Relaxed structures: Cu

The outermost plane of Cu on both faces of a (0001) film of Cu was replaced by Ru, Rh or Pd. The film has 4 atoms in its cell. They relaxed, at the in-plane lattice that an earlier step gave it.

A (0001) film of Cu, about 8 Å thick, relaxed in PBEsol (VASP):
4
Lattice="2.5234 0 0 -1.2617 2.1853 0 0 0 19.1753" pbc="T T F"
Cu 1.262 0.728 6.523
Cu 0 1.457 8.562
Cu 1.262 0.728 10.614
Cu 0 1.457 12.652

A (0001) film of Cu, about 8 Å thick, with Ru for the outermost Cu, relaxed in PBEsol (VASP):
4
Lattice="2.5234 0 0 -1.2617 2.1853 0 0 0 19.1296" pbc="T T F"
Ru 1.262 0.728 6.352
Cu 0 1.457 8.52
Cu 1.262 0.728 10.609
Ru 0 1.457 12.777

A (0001) film of Cu, about 8 Å thick, with Rh for the outermost Cu, relaxed in PBEsol (VASP):
4
Lattice="2.5234 0 0 -1.2617 2.1853 0 0 0 19.1296" pbc="T T F"
Rh 1.262 0.728 6.374
Cu 0 1.457 8.533
Cu 1.262 0.728 10.597
Rh 0 1.457 12.756

A (0001) film of Cu, about 8 Å thick, with Pd for the outermost Cu, relaxed in PBEsol (VASP):
4
Lattice="2.5234 0 0 -1.2617 2.1853 0 0 0 19.1296" pbc="T T F"
Pd 1.262 0.728 6.352
Cu 0 1.457 8.54
Cu 1.262 0.728 10.59
Pd 0 1.457 12.778
